Crystal record: Be2CdS2Se (Cmc21)

This crystal was derived from Mg2CdS2Se (Cmc21) by replacing Mg by Be.

We optimised the atoms and lattice with plane-wave r2SCAN in our DFT code, keeping the symmetry. We then ran the hybrid HSE06 (VASP) on the result. For comparison we relaxed it with PBEsol (our DFT code) and the machine-learned potential PET-OMat-S.

Computing times, on virtual CPUs of a shared AMD EPYC server
Method | k-points | One run
r2SCAN (our DFT code) | 5×5×4 | 79 s on 1 CPU
PBEsol (our DFT code) | 5×5×4 | 49 s on 1 CPU
SCAN (VASP) | 5×5×4 | not given
MS-PBEl (VASP) | 5×5×4 | not given
B3PW91 (VASP) | 3×3×2 | not given
HSE06 (VASP) | 3×3×2 | not given
PET-OMat-S | n/a | under 1 s on 1 CPU
One run is the wall time to compute the 12-atom cell from scratch, at fixed geometry with those k-points, plus any analysis of its bands, orbitals and charges, which differs between methods.

The formation energy's elemental references include the S8 molecule.

data_Be2CdS2Se
_symmetry_space_group_name_H-M 'Cmc21'
_symmetry_Int_Tables_number 36
_cell_length_a 11.384
_cell_length_b 6.429
_cell_length_c 5.987
_cell_angle_alpha 90
_cell_angle_beta 90
_cell_angle_gamma 90
loop_
_atom_site_label
_atom_site_fract_x
_atom_site_fract_y
_atom_site_fract_z
Be1 0.3199 0.347 0.4992
S1 0.3055 0.3543 0.1436
Se1 0 0.2799 0.0869
Cd1 0 0.6881 0.0273

Be has 3 S at 2.11 to 2.14 and 1 Se at 2.27 Å; Cd has 2 S at 2.56 and 2 Se at 2.64 to 2.65 Å.

Property | r2SCAN | HSE06 | PBEsol | PET-OMat-S
Band gap (eV) | 3.06 | 3.61 | 2.57 | n/a
Formation energy (eV/atom) | −1.007 | n/a | −0.861 | −0.844
Volume per atom (Å³) | 18.26 | n/a | 17.84 | 18.51
Mean static permittivity | 9.2 | n/a | 9.5 | n/a
Bulk modulus (GPa) | n/a | n/a | 79 | 72
Harmonic-mean electron mass (m_e) | 0.509 | n/a | 0.499 | n/a
Harmonic-mean hole mass (m_e) | 0.45 | n/a | 0.42 | n/a
Mean electronic permittivity | 5.61 | n/a | 6.28 | n/a

In r2SCAN the gap is indirect; the valence edge is mainly S p and Se p.

At 0 K, r2SCAN finds no imaginary vibration at the zone centre.